Relaxed structures: NdRu4Sb12

One point defect at a time was put into NdRu4Sb12: Sb-on-Ru antisite; Ru interstitial. The perfect cell has 34 atoms. Its lattice was held, and the atoms relaxed.

A neutral Sb-on-Ru antisite in NdRu4Sb12 (Im-3), 34-atom cell, spin-polarized, relaxed in PBEsol (VASP):
{"group": "R-3", "cell": {"a": 13.096, "c": 16.04}, "sites": [["Nd", "6c", 0, 0, 0.2409], ["Ru", "3a", 0, 0, 0], ["Ru", "9d", 0, 0.5, 0.5], ["Ru", "9e", 0, 0.5, 0], ["Sb", "3b", 0, 0, 0.5], ["Sb", "18f", 0.0066, 0.1735, 0.0831], ["Sb", "18f", 0.0157, 0.1949, 0.5912], ["Sb", "18f", 0.0518, 0.6059, 0.3577], ["Sb", "18f", 0.0589, 0.7849, 0.191]]}
